Computed properties of Li2HgPb (P63/mmc)

This crystal was modelled from Na2MgPb (P63/mmc) by replacing Na by Li, then replacing Mg by Hg.

How was it computed?
The geometry is from PBEsol (VASP, 520 eV cutoff) under symmetry constraints. Values from the machine-learned potential PET-OMat-S and PBE (Quantum ESPRESSO) follow a separate relaxation.

Computing times, on virtual CPUs of a shared server
Method | k-points | One run
PBEsol (VASP) | 9×9×4 | not given
PBE (Quantum ESPRESSO) | 9×9×4 | 96 s on 4 CPUs
r2SCAN (VASP) | 9×9×4 | not given
PET-OMat-S | n/a | under 1 s on 1 CPU
One run is the wall time to compute the 8-atom cell from scratch, at fixed geometry with those k-points, plus any analysis of its bands, orbitals and charges, which differs between methods.

A machine-learned potential finds that this structure, once disturbed, distorts and gains at least 58 meV per atom. The density of states is a broadened average over interpolated bands, and can be 20% or more from the value at the Fermi level itself. The orbitals' densities at the program's own Fermi level add up to more than the PBEsol density of states. Two such values in three are over 10% too low, and some by half.

What does the calculation predict?
Formation energy (eV/atom): PBEsol gives −0.232, PET-OMat-S gives −0.183, PBE gives −0.198
Volume per atom (Å³): PBEsol gives 22.85, PET-OMat-S gives 24.68, PBE gives 24.23
Bulk modulus (GPa): PET-OMat-S gives 22
Density of states at E_F (states/eV per atom): PBEsol gives 0.12, PBE gives 0.17
Highest phonon at Γ (cm⁻¹): PBEsol gives 346, PET-OMat-S gives 312

It has no band gap in PBEsol.

What is known of its stability?
At 0 K, PBEsol finds it unstable, with imaginary vibration at the zone centre (down to 47i cm⁻¹).

Where are the atoms?
The crystal is hexagonal (P63/mmc). Its primitive cell in extended XYZ format, in Å:
8
Lattice="4.9003 0 0 -2.4501 4.2437 0 0 0 8.7909" pbc="T T T"
Li 2.45 1.415 3.677
Li 0 2.829 5.114
Li 0 2.829 8.072
Li 2.45 1.415 0.718
Hg 0 0 6.593
Hg 0 0 2.198
Pb 2.45 1.415 6.593
Pb 0 2.829 2.198